Computed properties of RbScZnCl6 (P312)

RbScZnCl6 was modelled from RbScHgBr6 (P312) by replacing Hg by Zn, then replacing Br by Cl.

How was it computed?
We optimised the atoms and lattice with plane-wave HSE06 in our DFT code, keeping the symmetry. We then ran LDA+U (VASP; U = 7.5 eV on Zn d) on the result. For comparison we relaxed it with r2SCAN (our DFT code) and the machine-learned potential SevenNet-l3i5+D3(BJ).

Computing times, on virtual CPUs of a shared Intel Xeon server
Method | k-points | One run
HSE06 (our DFT code) | 3×3×2 | 2.4 min on 1 CPU
r2SCAN (our DFT code) | 4×4×3 | 96 s on 1 CPU
LDA+U (VASP) | 4×4×3 | not given
r2SCAN+rVV10 (our DFT code) | 4×4×3 | 51 s on 1 CPU
B1WC (VASP) | 3×3×2 | not given
HSE06+BSE (VASP) | 4×4×3 | not given
SevenNet-l3i5+D3(BJ) | n/a | under 1 s on 1 CPU
One run is the wall time to compute the 9-atom cell from scratch, at fixed geometry with those k-points, plus any analysis of its bands, orbitals and charges, which differs between methods. Semilocal runs correct the energies, forces and stresses of HSE06 (our DFT code) for a coarse k-mesh, and a single run's time leaves them out. The time of a method with +BSE in its name includes its semilocal bands and screening, but not the run whose gap it borrows.

The HSE06 k-mesh is coarse, which can put its gap about 0.05 eV off.

What does the calculation predict?
Property | HSE06 | r2SCAN | LDA+U | SevenNet-l3i5+D3(BJ)
Band gap (eV) | 5.29 | 4.19 | 3.63 | n/a
Formation energy (eV/atom) | −1.957 | −2.064 | n/a | −1.902
Volume per atom (Å³) | 29.95 | 29.43 | n/a | 28.49
Bulk modulus (GPa) | n/a | n/a | n/a | 20

In HSE06 the gap is direct. Excitons were added by the Bethe-Salpeter equation (HSE06+BSE, in VASP), on PBEsol bands moved rigidly to the gap of HSE06. In tests, such excitons' binding energies lay up to 35% above those of published calculations. The ions are held still. In a polar crystal their screening weakens the real binding, at times severalfold if it is well under 1 eV. The equation's k-mesh and limited bands can put its refractive index 5% off, or 10% near the absorption edge. HSE06's gap is often 1 to 3 eV too narrow in a wide-gap crystal, and about 1 eV in a thin film, which puts the excitons too low by as much, and an index up to 15% too high. In HSE06+BSE, the lowest direct exciton's binding energy is 1.51 eV, the lowest bright exciton's energy is 3.78 eV and the mean refractive index at 589 nm is 1.86. The binding energy counts from the smallest direct gap, and that exciton is bright.

What is known of its stability?
At 0 K, HSE06 finds no imaginary vibration at the zone centre.

Where are the atoms?
The crystal is trigonal (P312). Its primitive cell in extended XYZ format, in Å:
9
Lattice="6.4942 0 0 -3.2471 5.6241 0 0 0 7.3796" pbc="T T T"
Sc 3.247 1.875 3.69
Cl -0.813 5.614 2.271
Cl -1.208 2.113 2.271
Cl 2.022 3.521 2.271
Cl -2.022 3.521 5.109
Cl 0.813 5.614 5.109
Cl 1.208 2.113 5.109
Rb 0 0 0
Zn 0 3.749 3.69

Rb has 6 Cl at 3.33 Å; Sc has 6 Cl at 2.50 Å; Zn has 6 Cl at 2.48 Å.